Na2CuAsS4 (I-42m)

This crystal was modelled from Li2CuAsS4 (I-42m) by replacing Li by Na.

How was it computed?
Structure relaxed by HSE06 in our DFT code. Relaxed separately: r2SCAN (our DFT code) and the machine-learned potential MACE-MPA-0.

Computing times, on virtual CPUs of a shared AMD EPYC server
Method | k-points | One run
HSE06 (our DFT code) | 7×7×7 | 62 s on 8 CPUs
r2SCAN (our DFT code) | 7×7×7 | 70 s on 1 CPU
r2SCAN+D3(BJ) (GPAW) | 7×7×7 | not given
HISS (our DFT code) | 3×3×3 | 60 s on 1 CPU
MACE-MPA-0 | n/a | under 1 s on 1 CPU
One run is the wall time to compute the 8-atom cell from scratch, at fixed geometry with those k-points, plus any analysis of its bands, orbitals and charges, which differs between methods. Semilocal runs correct the energies, forces and stresses of HISS (our DFT code) for a coarse k-mesh, and a single run's time leaves them out.

The formation energy's elemental references include the S8 molecule.

What does the calculation predict?
Property | HSE06 | r2SCAN | MACE-MPA-0
Band gap (eV) | 2.08 | 1.03 | n/a
Formation energy (eV/atom) | −0.591 | −0.625 | −0.493
Volume per atom (Å³) | 23.15 | 22.71 | 23.78
Harmonic-mean electron mass (m_e) | n/a | 0.528 | n/a
Harmonic-mean hole mass (m_e) | n/a | 2.19 | n/a
Highest TO phonon at Γ (cm⁻¹) | 404 | 379 | 327

In HSE06 the gap is direct. The hybrid HISS in our DFT code disagrees on the band gap, giving 2.70 eV. Local-orbital LDA in the program SIESTA disagrees on the band gap, giving 0.48 eV.

What is known of its stability?
At 0 K, HSE06 finds no imaginary vibration at the zone centre, though PBEsol in our DFT code finds it unstable against strain.

Where are the atoms?
The crystal is tetragonal (I-42m). Its primitive cell in fractional coordinates:
a, b, c = 7.431, 7.431, 7.431 Å; α, β, γ = 137.49°, 137.49°, 61.68°
Na 0.25 0.75 0.5
Na 0.75 0.25 0.5
S 0.1672 0.6351 0
S 0.3649 0.3649 0.5322
S 0.6351 0.1672 0
S 0.8328 0.8328 0.4678
Cu 0 0 0
As 0.5 0.5 0

Na has 4 S at 2.71 Å; Cu has 4 S at 2.39 Å; As has 4 S at 2.18 Å.